Relaxed structures: MgCd3Zn2O6

One point defect at a time was put into MgCd3Zn2O6: O vacancy (site 1 of 4); O vacancy (site 4 of 4); Cd vacancy. The perfect cell has 24 atoms. Its lattice was held, and the atoms relaxed.

MgCd3Zn2O6 (R3), relaxed in r2SCAN:
{"group": "R3", "cell": {"a": 5.858, "c": 16.882}, "sites": [["Cd", "9b", 0.0004, 0.3347, 0.6633], ["Mg", "3a", 0, 0, 0.4984], ["O", "3a", 0, 0, 0.0517], ["O", "3a", 0, 0, 0.3838], ["O", "3a", 0, 0, 0.7174], ["O", "9b", 0.0004, 0.3327, 0.533], ["Zn", "3a", 0, 0, 0.1667], ["Zn", "3a", 0, 0, 0.8326]]}

MgCd3Zn2O6 (R3), relaxed in PBEsol:
{"group": "R3", "cell": {"a": 5.845, "c": 16.847}, "sites": [["Cd", "9b", 0.0007, 0.3349, 0.6631], ["Mg", "3a", 0, 0, 0.4987], ["O", "3a", 0, 0, 0.0517], ["O", "3a", 0, 0, 0.3834], ["O", "3a", 0, 0, 0.7173], ["O", "9b", 0.0002, 0.3328, 0.8665], ["Zn", "3a", 0, 0, 0.167], ["Zn", "3a", 0, 0, 0.8327]]}

MgCd3Zn2O6 (R3), relaxed in r2SCAN+D4:
{"group": "R3", "cell": {"a": 5.836, "c": 16.854}, "sites": [["Cd", "9b", 0.0005, 0.3347, 0.6631], ["Mg", "3a", 0, 0, 0.4984], ["O", "3a", 0, 0, 0.0518], ["O", "3a", 0, 0, 0.3839], ["O", "3a", 0, 0, 0.7176], ["O", "9b", 0.0004, 0.3325, 0.533], ["Zn", "3a", 0, 0, 0.1667], ["Zn", "3a", 0, 0, 0.8326]]}

A neutral O vacancy (site 1 of 4) in MgCd3Zn2O6 (R3), 24-atom cell, relaxed in r2SCAN:
23
Lattice="-5.8581 0 0 -2.9291 -5.0733 0 0 3.3822 11.255" pbc="T T T"
Cd -3.909 -3.401 0.049
Cd -6.816 -1.685 0.049
Cd -3.92 0.013 0.049
O -3.923 -3.381 2.322
O -6.826 -1.707 2.322
O -3.896 0.015 2.322
Zn -5.858 -3.382 2.815
Mg -2.929 -1.691 2.92
Zn -5.858 0 2.937
O -2.929 -1.691 4.878
O -5.858 0 4.893
Cd -4.186 -3.368 5.59
Cd -6.706 -1.941 5.59
Cd -3.753 0.236 5.59
O -6.83 -1.697 7.84
O -3.903 0.007 7.84
O -0.983 1.69 7.84
Zn -2.929 -1.691 8.362
Mg -5.858 0 8.4
Zn -2.929 1.691 8.439
O -2.929 -1.691 10.365
O -5.858 0 10.385
O -2.929 1.691 10.425

A neutral O vacancy (site 1 of 4) in MgCd3Zn2O6 (R3), 24-atom cell, relaxed in PBEsol:
23
Lattice="-5.8454 0 0 -2.9227 -5.0623 0 0 3.3748 11.2311" pbc="T T T"
Cd -3.901 -3.395 0.056
Cd -6.8 -1.681 0.056
Cd -3.912 0.014 0.056
O -3.917 -3.381 2.318
O -6.804 -1.702 2.318
O -3.892 0.021 2.318
Zn -5.845 -3.375 2.822
Mg -2.923 -1.687 2.911
Zn -5.845 0 2.93
O -2.923 -1.687 4.877
O -5.845 0 4.891
Cd -4.181 -3.36 5.574
Cd -6.691 -1.941 5.574
Cd -3.742 0.238 5.574
O -6.818 -1.701 7.814
O -3.886 0.008 7.814
O -0.987 1.693 7.814
Zn -2.923 -1.687 8.339
Mg -5.845 0 8.376
Zn -2.923 1.687 8.419
O -2.923 -1.687 10.341
O -5.845 0 10.367
O -2.923 1.687 10.406

A neutral O vacancy (site 1 of 4) in MgCd3Zn2O6 (R3), 24-atom cell, relaxed in r2SCAN+D4:
23
Lattice="-5.8362 0 0 -2.9181 -5.0543 0 0 3.3695 11.2358" pbc="T T T"
Cd -3.897 -3.389 0.055
Cd -6.789 -1.68 0.055
Cd -3.905 0.015 0.055
O -3.909 -3.368 2.32
O -6.801 -1.702 2.32
O -3.88 0.015 2.32
Zn -5.836 -3.37 2.834
Mg -2.918 -1.685 2.914
Zn -5.836 0 2.93
O -2.918 -1.685 4.867
O -5.836 0 4.884
Cd -4.173 -3.356 5.578
Cd -6.68 -1.936 5.578
Cd -3.738 0.237 5.578
O -6.804 -1.69 7.821
O -3.889 0.007 7.821
O -0.98 1.683 7.821
Zn -2.918 -1.685 8.346
Mg -5.836 0 8.382
Zn -2.918 1.685 8.426
O -2.918 -1.685 10.343
O -5.836 0 10.361
O -2.918 1.685 10.407

A neutral O vacancy (site 4 of 4) in MgCd3Zn2O6 (R3), 24-atom cell, relaxed in r2SCAN:
23
Lattice="-5.8581 0 0 -2.9291 -5.0733 0 0 3.3822 11.255" pbc="T T T"
O -3.905 -3.384 2.223
O -6.833 -1.69 2.223
O -3.907 0.001 2.223
Zn -5.858 -3.382 2.798
Mg -2.929 -1.691 2.773
Zn -5.858 0 2.766
O -5.858 -3.382 4.772
O -2.929 -1.691 4.75
O -5.858 0 4.775
Cd -3.906 -3.368 5.672
Cd -6.847 -1.699 5.672
Cd -3.893 -0.007 5.672
O -6.829 -1.684 7.939
O -3.914 0.001 7.939
O -0.973 1.683 7.939
Mg -5.858 0 8.36
Zn -2.929 -1.691 8.548
Zn -2.929 1.691 8.559
O -2.929 -1.691 10.505
O -2.929 1.691 10.521
Cd -6.703 -1.445 11.234
Cd -4.184 -0.01 11.234
Cd -6.687 1.454 11.234

A neutral O vacancy (site 4 of 4) in MgCd3Zn2O6 (R3), 24-atom cell, relaxed in PBEsol:
23
Lattice="-5.8454 0 0 -2.9227 -5.0623 0 0 3.3748 11.2311" pbc="T T T"
O -3.901 -3.383 2.211
O -6.811 -1.687 2.211
O -3.902 0.008 2.211
Zn -5.845 -3.375 2.787
Mg -2.923 -1.687 2.764
Zn -5.845 0 2.755
O -2.923 -1.687 4.748
O -5.845 -3.375 4.762
O -5.845 0 4.762
Cd -6.83 -1.695 5.667
Cd -3.885 -0.005 5.667
Cd -0.975 1.7 5.667
O -6.819 -1.689 7.923
O -3.897 0.001 7.923
O -0.976 1.687 7.923
Mg -5.845 0 8.346
Zn -2.923 -1.687 8.527
Zn -2.923 1.687 8.542
O -2.923 -1.687 10.487
O -2.923 1.687 10.507
Cd -6.689 -1.438 11.209
Cd -4.178 -0.011 11.209
Cd -6.67 1.449 11.209

A neutral O vacancy (site 4 of 4) in MgCd3Zn2O6 (R3), 24-atom cell, relaxed in r2SCAN+D4:
23
Lattice="-5.8362 0 0 -2.9181 -5.0543 0 0 3.3695 11.2358" pbc="T T T"
O -3.89 -3.371 2.216
O -6.808 -1.684 2.216
O -3.892 0 2.216
Zn -5.836 -3.37 2.793
Mg -2.918 -1.685 2.767
Zn -5.836 0 2.758
O -2.918 -1.685 4.739
O -5.836 -3.37 4.763
O -5.836 0 4.761
Cd -6.821 -1.691 5.667
Cd -3.879 -0.008 5.667
Cd -0.972 1.698 5.667
O -6.803 -1.677 7.927
O -3.9 0.001 7.927
O -0.969 1.676 7.927
Mg -5.836 0 8.357
Zn -2.918 -1.685 8.533
Zn -2.918 1.685 8.544
O -2.918 -1.685 10.487
O -2.918 1.685 10.502
Cd -6.676 -1.437 11.214
Cd -4.172 -0.009 11.214
Cd -6.66 1.446 11.214

A neutral Cd vacancy in MgCd3Zn2O6 (R3), 24-atom cell, spin-polarized, relaxed in r2SCAN:
23
Lattice="-5.8581 0 0 -2.9291 -5.0733 0 0 3.3822 11.255" pbc="T T T"
Cd -6.818 -5.066 0.015
Cd -3.888 -3.394 0.045
Cd -6.802 -1.697 0.068
O -3.935 0.012 2.216
O -3.923 -3.375 2.252
O -6.855 -1.68 2.263
Zn -5.891 -3.398 2.827
Zn -5.851 0.01 2.849
Mg -2.965 -1.661 2.855
O -5.879 -3.368 4.744
O -2.943 -1.706 4.788
O -5.932 -0.017 4.77
Cd -3.948 -3.362 5.675
Cd -6.885 -1.718 5.694
O -6.799 -1.7 7.886
O -0.947 1.69 7.87
O -3.851 0.001 8.05
Zn -2.915 -1.681 8.413
Mg -5.827 0.002 8.428
Zn -2.903 1.671 8.432
O -2.916 -1.706 10.373
O -5.84 0.009 10.383
O -2.895 1.689 10.394

A neutral Cd vacancy in MgCd3Zn2O6 (R3), 24-atom cell, spin-polarized, relaxed in PBEsol:
23
Lattice="-5.8454 0 0 -2.9227 -5.0623 0 0 3.3748 11.2311" pbc="T T T"
Cd -3.877 -3.387 0.018
Cd -3.883 0.009 0.048
Cd -6.788 -1.69 0.07
O -3.92 -3.373 2.215
O -6.835 -1.673 2.246
O -3.933 0.022 2.229
Zn -5.87 -3.378 2.82
Mg -2.959 -1.664 2.843
Zn -5.855 0.018 2.85
O -5.838 -3.327 4.725
O -2.92 -1.753 4.78
O -5.955 -0.006 4.758
Cd -6.857 -1.714 5.673
Cd -1.018 1.693 5.679
O -6.788 -1.706 7.861
O -0.95 1.693 7.862
O -3.838 -0.001 8.047
Zn -2.908 -1.666 8.385
Mg -5.802 -0.004 8.405
Zn -2.906 1.658 8.408
O -2.897 -1.71 10.355
O -5.841 0.003 10.374
O -2.889 1.702 10.38

A neutral Cd vacancy in MgCd3Zn2O6 (R3), 24-atom cell, spin-polarized, relaxed in r2SCAN+D4:
23
Lattice="-5.8362 0 0 -2.9181 -5.0543 0 0 3.3695 11.2358" pbc="T T T"
Cd -6.79 -5.046 0.006
Cd -3.872 -3.381 0.06
Cd -6.774 -1.69 0.075
O -3.922 0.01 2.204
O -3.91 -3.361 2.259
O -6.831 -1.674 2.264
Zn -5.876 -3.389 2.83
Mg -2.956 -1.65 2.855
Zn -5.826 0.007 2.853
O -5.881 -3.375 4.744
O -2.936 -1.678 4.787
O -5.887 -0.025 4.771
Cd -3.936 -3.351 5.651
Cd -6.86 -1.713 5.689
O -0.942 1.685 7.848
O -6.771 -1.692 7.875
O -3.835 0.003 8.02
Zn -2.905 -1.675 8.393
Mg -5.802 0.006 8.407
Zn -2.887 1.665 8.412
O -2.909 -1.697 10.349
O -5.811 0.013 10.359
O -2.882 1.677 10.371
